Relaxed structures: CuPN2

In CuPN2, one P atom in 8 was replaced by B, In or Au. All runs used one cell of 32 atoms, in which the atoms and the lattice relaxed.

B substituting for P in CuPN2 (I-42d), 1 in 8, spin-polarized, relaxed in r2SCAN:
{"group": "I-4", "cell": {"a": 6.267, "c": 15.279}, "sites": [["B", "2d", 0, 0.5, 0.75], ["Cu", "4e", 0, 0, 0.2598], ["Cu", "4f", 0, 0.5, 0.0007], ["Cu", "8g", 0.24, 0.2525, 0.6294], ["N", "8g", 0.0371, 0.2089, 0.9366], ["N", "8g", 0.0386, 0.7029, 0.6901], ["N", "8g", 0.0401, 0.7103, 0.1873], ["N", "8g", 0.0452, 0.2097, 0.4379], ["P", "2a", 0, 0, 0], ["P", "2b", 0, 0, 0.5], ["P", "2c", 0, 0.5, 0.25], ["P", "8g", 0.2434, 0.7454, 0.6274]]}

B substituting for P in CuPN2 (I-42d), 1 in 8, spin-polarized, relaxed in PBEsol:
{"group": "I-4", "cell": {"a": 6.21, "c": 15.399}, "sites": [["B", "2d", 0, 0.5, 0.75], ["Cu", "4e", 0, 0, 0.259], ["Cu", "4f", 0, 0.5, 0.0009], ["Cu", "8g", 0.2416, 0.2492, 0.6282], ["N", "8g", 0.0339, 0.2121, 0.9366], ["N", "8g", 0.0349, 0.7036, 0.6904], ["N", "8g", 0.0374, 0.7136, 0.1875], ["N", "8g", 0.0431, 0.2125, 0.4377], ["P", "2a", 0, 0, 0], ["P", "2b", 0, 0, 0.5], ["P", "2c", 0, 0.5, 0.25], ["P", "8g", 0.2424, 0.7445, 0.628]]}

In substituting for P in CuPN2 (I-42d), 1 in 8, relaxed in r2SCAN:
{"group": "I-4", "cell": {"a": 6.348, "c": 15.886}, "sites": [["Cu", "4e", 0, 0, 0.2473], ["Cu", "4f", 0, 0.5, 0.513], ["Cu", "8g", 0.2405, 0.7532, 0.8739], ["In", "2d", 0, 0.5, 0.75], ["N", "8g", 0.027, 0.2228, 0.4458], ["N", "8g", 0.0376, 0.7568, 0.6714], ["N", "8g", 0.0424, 0.7035, 0.1855], ["N", "8g", 0.0547, 0.2026, 0.9383], ["P", "2a", 0, 0, 0], ["P", "2b", 0, 0, 0.5], ["P", "2c", 0, 0.5, 0.25], ["P", "8g", 0.2292, 0.2513, 0.3804]]}

In substituting for P in CuPN2 (I-42d), 1 in 8, relaxed in PBEsol:
{"group": "I-4", "cell": {"a": 6.289, "c": 16.005}, "sites": [["Cu", "4e", 0, 0, 0.2465], ["Cu", "4f", 0, 0.5, 0.5116], ["Cu", "8g", 0.2397, 0.7545, 0.8755], ["In", "2d", 0, 0.5, 0.75], ["N", "8g", 0.0253, 0.2249, 0.4454], ["N", "8g", 0.0337, 0.7597, 0.6719], ["N", "8g", 0.0403, 0.7067, 0.1857], ["N", "8g", 0.0509, 0.2058, 0.938], ["P", "2a", 0, 0, 0], ["P", "2b", 0, 0, 0.5], ["P", "2c", 0, 0.5, 0.25], ["P", "8g", 0.2302, 0.2505, 0.3799]]}

Au substituting for P in CuPN2 (I-42d), 1 in 8, relaxed in r2SCAN:
32
Lattice="4.4681 -4.455 -0.0111 -4.5113 -4.4981 0.0934 0.0727 -4.4023 -7.9106" pbc="T T T"
Cu -4.349 -8.813 -7.661
N -1.117 -7.634 -7.254
N 1.368 -5.686 -7.102
N 1.568 -10.005 -6.939
N 3.014 -7.796 -6.923
Cu 0.068 -6.663 -6.01
P 2.255 -8.881 -5.91
Au -2.319 -8.492 -5.864
Cu 0.192 -11.157 -5.76
N 1.138 -8.181 -4.883
N -1.143 -5.208 -4.863
N -0.958 -9.875 -4.75
N 0.904 -3.549 -4.507
Cu -2.277 -6.693 -3.995
Cu 2.222 -6.577 -4.048
P 0.059 -8.997 -3.867
P -0.161 -4.438 -3.757
N -0.713 -7.872 -2.905
N 0.626 -5.593 -2.88
N -3.652 -5.607 -2.799
N -0.919 -3.34 -2.784
Cu 2.224 -4.467 -2.184
P -0.003 -2.209 -1.967
P -0.033 -6.752 -1.911
Cu -2.257 -4.524 -1.731
N 3.358 -5.791 -1.1
N 1.134 -3.06 -1.106
N 1.145 -7.403 -0.972
N -1.164 -6.082 -0.906
P 2.324 -6.613 -0.101
Cu 0.007 -4.583 -0.024
P 2.177 -2.31 -0.047

Au substituting for P in CuPN2 (I-42d), 1 in 8, relaxed in PBEsol:
32
Lattice="4.4255 -4.4143 -0.0088 -4.4668 -4.4556 0.0906 0.0677 -4.3623 -7.96" pbc="T T T"
Cu -4.311 -8.721 -7.754
N -1.089 -7.589 -7.285
N 1.326 -5.624 -7.126
N 1.521 -9.919 -6.973
N 3.005 -7.717 -6.961
Cu 0.047 -6.605 -6.032
P 2.231 -8.796 -5.945
Au -2.293 -8.438 -5.896
Cu 0.2 -11.048 -5.809
N 1.118 -8.079 -4.916
N -1.126 -5.182 -4.904
N -0.971 -9.806 -4.792
N 0.889 -3.485 -4.554
Cu -2.234 -6.636 -4.001
Cu 2.195 -6.53 -4.027
P 0.044 -8.91 -3.901
P -0.154 -4.4 -3.79
N -0.744 -7.793 -2.928
N 0.658 -5.549 -2.912
N -3.61 -5.549 -2.829
N -0.932 -3.31 -2.809
Cu 2.2 -4.428 -2.157
P -0.007 -2.184 -1.981
P -0.034 -6.686 -1.922
Cu -2.234 -4.486 -1.776
N 3.322 -5.727 -1.089
N 1.127 -3.039 -1.106
N 1.125 -7.371 -0.968
N -1.148 -5.986 -0.909
P 2.299 -6.57 -0.083
Cu 0.05 -4.524 -0.084
P 2.161 -2.275 -0.035
